Tetragonal Ti2IrPtNi2Al2 from first principles

The starting structure is a calculated one from the Open Quantum Materials Database.

We optimised the atoms and lattice with plane-wave r2SCAN in our DFT code, keeping the symmetry. We then ran BLYP (VASP) on the result. For comparison we relaxed it with the hybrid HSE06 (our DFT code) and the machine-learned potential PET-OMat-S.

Computing times, on virtual CPUs of a shared Intel Xeon server
Method | k-points | One run
r2SCAN (our DFT code) | 9×9×7 | 2.5 min on 1 CPU
r2SCAN (VASP) | 9×9×7 | not given
BLYP (VASP) | 9×9×7 | not given
r2SCAN (our DFT code, second run) | 9×9×7 | 81 s on 1 CPU
HSE06 (our DFT code) | 7×7×6 | 2.5 min on 4 CPUs
PET-OMat-S | n/a | under 1 s on 1 CPU
PBEsol+DMFT (w2dynamics) | 8×8×6 | not given
One run is the wall time to compute the 8-atom cell from scratch, at fixed geometry with those k-points, plus any analysis of its bands, orbitals and charges, which differs between methods. DMFT's k-points and times are for primitive cells, which can have fewer atoms, and one run covers its bands and all the iterations of its loop.

A machine-learned potential finds that this structure, once disturbed, distorts and gains at least 9 meV per atom. The properties listed below are for a state with no moment on Ni. HSE06 tends to make a metal's bands too wide and its moments too large, so a GGA is often nearer to measurement. The density of states is a broadened average over interpolated bands, and can be 20% or more from the value at the Fermi level itself.

The crystal is tetragonal, P-4m2 (No. 115), with a = 4.275 Å, c = 5.997 Å. Its sites are Al 2g (1/2, 0, 0.250); Ti 2g (0, 1/2, 0.246); Ni 1a (0, 0, 0), 1c (1/2, 1/2, 1/2); Ir 1b (1/2, 1/2, 0); Pt 1d (0, 0, 1/2).

At 0 K, PET-OMat-S finds it unstable, with imaginary vibration at the zone centre (down to 36i cm⁻¹).

Formation energy (eV/atom): r2SCAN gives −0.852, HSE06 gives −0.904, PET-OMat-S gives −0.799
Volume per atom (Å³): r2SCAN gives 13.70, HSE06 gives 13.64, PET-OMat-S gives 13.96
Density of states at E_F (states/eV per atom): r2SCAN gives 0.77, HSE06 gives 0.57, BLYP gives 0.84

It has no band gap in r2SCAN, and the states at the Fermi level are mainly Ni d and Ti d. It has none in HSE06 either. Dynamical mean-field theory (PBEsol+DMFT in w2dynamics; U = 8.5 eV and J = 0.93 eV on Ni d; U = 3.7 eV and J = 0.57 eV on Ti d) describes the paramagnet at 600 K. Such results depend on U and J. The paramagnet is a Fermi liquid. It has a mass enhancement of 1.3 and no large unscreened d moment.